Relaxed structures: MoPt3Cu2

Biaxial strain was applied to MoPt3Cu2 in the (001) plane. Positive strain is tensile. The atoms and the rest of the lattice relaxed, so that the only stress is the imposed one.

MoPt3Cu2 (P4/mmm), relaxed in PBEsol (Quantum ESPRESSO):
{"group": "P4/mmm", "cell": {"a": 2.747, "c": 10.938}, "sites": [["Cu", "2g", 0, 0, 0.3414], ["Mo", "1a", 0, 0, 0], ["Pt", "1d", 0.5, 0.5, 0.5], ["Pt", "2h", 0.5, 0.5, 0.1743]]}

MoPt3Cu2 (P4/mmm), relaxed in r2SCAN-L (VASP):
{"group": "P4/mmm", "cell": {"a": 2.788, "c": 11.072}, "sites": [["Cu", "2g", 0, 0, 0.3413], ["Mo", "1a", 0, 0, 0], ["Pt", "1d", 0.5, 0.5, 0.5], ["Pt", "2h", 0.5, 0.5, 0.174]]}

MoPt3Cu2 (P4/mmm), -1% biaxial strain in the (001) plane, relaxed in r2SCAN (VASP):
{"group": "P4/mmm", "cell": {"a": 2.74, "c": 11.148}, "sites": [["Cu", "2g", 0, 0, 0.3411], ["Mo", "1a", 0, 0, 0], ["Pt", "1d", 0.5, 0.5, 0.5], ["Pt", "2h", 0.5, 0.5, 0.1742]]}

MoPt3Cu2 (P4/mmm), -1% biaxial strain in the (001) plane, relaxed in PBEsol (Quantum ESPRESSO):
{"group": "P4/mmm", "cell": {"a": 2.719, "c": 11.078}, "sites": [["Cu", "2g", 0, 0, 0.3409], ["Mo", "1a", 0, 0, 0], ["Pt", "1d", 0.5, 0.5, 0.5], ["Pt", "2h", 0.5, 0.5, 0.1738]]}

MoPt3Cu2 (P4/mmm), -1% biaxial strain in the (001) plane, relaxed in r2SCAN-L (VASP):
{"group": "P4/mmm", "cell": {"a": 2.76, "c": 11.221}, "sites": [["Cu", "2g", 0, 0, 0.3407], ["Mo", "1a", 0, 0, 0], ["Pt", "1d", 0.5, 0.5, 0.5], ["Pt", "2h", 0.5, 0.5, 0.1735]]}

MoPt3Cu2 (P4/mmm), -0.5% biaxial strain in the (001) plane, relaxed in r2SCAN (VASP):
{"group": "P4/mmm", "cell": {"a": 2.754, "c": 11.078}, "sites": [["Cu", "2g", 0, 0, 0.3414], ["Mo", "1a", 0, 0, 0], ["Pt", "1d", 0.5, 0.5, 0.5], ["Pt", "2h", 0.5, 0.5, 0.1744]]}

MoPt3Cu2 (P4/mmm), -0.5% biaxial strain in the (001) plane, relaxed in PBEsol (Quantum ESPRESSO):
{"group": "P4/mmm", "cell": {"a": 2.733, "c": 11.01}, "sites": [["Cu", "2g", 0, 0, 0.3412], ["Mo", "1a", 0, 0, 0], ["Pt", "1d", 0.5, 0.5, 0.5], ["Pt", "2h", 0.5, 0.5, 0.174]]}

MoPt3Cu2 (P4/mmm), -0.5% biaxial strain in the (001) plane, relaxed in r2SCAN-L (VASP):
{"group": "P4/mmm", "cell": {"a": 2.774, "c": 11.149}, "sites": [["Cu", "2g", 0, 0, 0.341], ["Mo", "1a", 0, 0, 0], ["Pt", "1d", 0.5, 0.5, 0.5], ["Pt", "2h", 0.5, 0.5, 0.1737]]}

MoPt3Cu2 (P4/mmm), +0.5% biaxial strain in the (001) plane, relaxed in r2SCAN (VASP):
{"group": "P4/mmm", "cell": {"a": 2.782, "c": 10.93}, "sites": [["Cu", "2g", 0, 0, 0.3419], ["Mo", "1a", 0, 0, 0], ["Pt", "1d", 0.5, 0.5, 0.5], ["Pt", "2h", 0.5, 0.5, 0.175]]}

MoPt3Cu2 (P4/mmm), +0.5% biaxial strain in the (001) plane, relaxed in PBEsol (Quantum ESPRESSO):
{"group": "P4/mmm", "cell": {"a": 2.761, "c": 10.863}, "sites": [["Cu", "2g", 0, 0, 0.3416], ["Mo", "1a", 0, 0, 0], ["Pt", "1d", 0.5, 0.5, 0.5], ["Pt", "2h", 0.5, 0.5, 0.1746]]}

MoPt3Cu2 (P4/mmm), +0.5% biaxial strain in the (001) plane, relaxed in r2SCAN-L (VASP):
{"group": "P4/mmm", "cell": {"a": 2.802, "c": 10.996}, "sites": [["Cu", "2g", 0, 0, 0.3414], ["Mo", "1a", 0, 0, 0], ["Pt", "1d", 0.5, 0.5, 0.5], ["Pt", "2h", 0.5, 0.5, 0.1742]]}

MoPt3Cu2 (P4/mmm), +1% biaxial strain in the (001) plane, relaxed in r2SCAN (VASP):
{"group": "P4/mmm", "cell": {"a": 2.796, "c": 10.852}, "sites": [["Cu", "2g", 0, 0, 0.3421], ["Mo", "1a", 0, 0, 0], ["Pt", "1d", 0.5, 0.5, 0.5], ["Pt", "2h", 0.5, 0.5, 0.1752]]}

MoPt3Cu2 (P4/mmm), +1% biaxial strain in the (001) plane, relaxed in PBEsol (Quantum ESPRESSO):
{"group": "P4/mmm", "cell": {"a": 2.774, "c": 10.786}, "sites": [["Cu", "2g", 0, 0, 0.3418], ["Mo", "1a", 0, 0, 0], ["Pt", "1d", 0.5, 0.5, 0.5], ["Pt", "2h", 0.5, 0.5, 0.1749]]}

MoPt3Cu2 (P4/mmm), +1% biaxial strain in the (001) plane, relaxed in r2SCAN-L (VASP):
{"group": "P4/mmm", "cell": {"a": 2.816, "c": 10.919}, "sites": [["Cu", "2g", 0, 0, 0.3417], ["Mo", "1a", 0, 0, 0], ["Pt", "1d", 0.5, 0.5, 0.5], ["Pt", "2h", 0.5, 0.5, 0.1745]]}

MoPt3Cu2 (P4/mmm), +1% biaxial strain in the (001) plane, other dimensions held, relaxed in r2SCAN (VASP):
{"group": "P4/mmm", "cell": {"a": 2.796, "c": 11.005}, "sites": [["Cu", "2g", 0, 0, 0.3417], ["Mo", "1a", 0, 0, 0], ["Pt", "1d", 0.5, 0.5, 0.5], ["Pt", "2h", 0.5, 0.5, 0.174]]}

MoPt3Cu2 (P4/mmm), +1% biaxial strain in the (001) plane, other dimensions held, relaxed in PBEsol (Quantum ESPRESSO):
{"group": "P4/mmm", "cell": {"a": 2.774, "c": 10.938}, "sites": [["Cu", "2g", 0, 0, 0.3414], ["Mo", "1a", 0, 0, 0], ["Pt", "1d", 0.5, 0.5, 0.5], ["Pt", "2h", 0.5, 0.5, 0.1737]]}

MoPt3Cu2 (P4/mmm), +1% biaxial strain in the (001) plane, other dimensions held, relaxed in r2SCAN-L (VASP):
{"group": "P4/mmm", "cell": {"a": 2.816, "c": 11.073}, "sites": [["Cu", "2g", 0, 0, 0.3414], ["Mo", "1a", 0, 0, 0], ["Pt", "1d", 0.5, 0.5, 0.5], ["Pt", "2h", 0.5, 0.5, 0.1733]]}
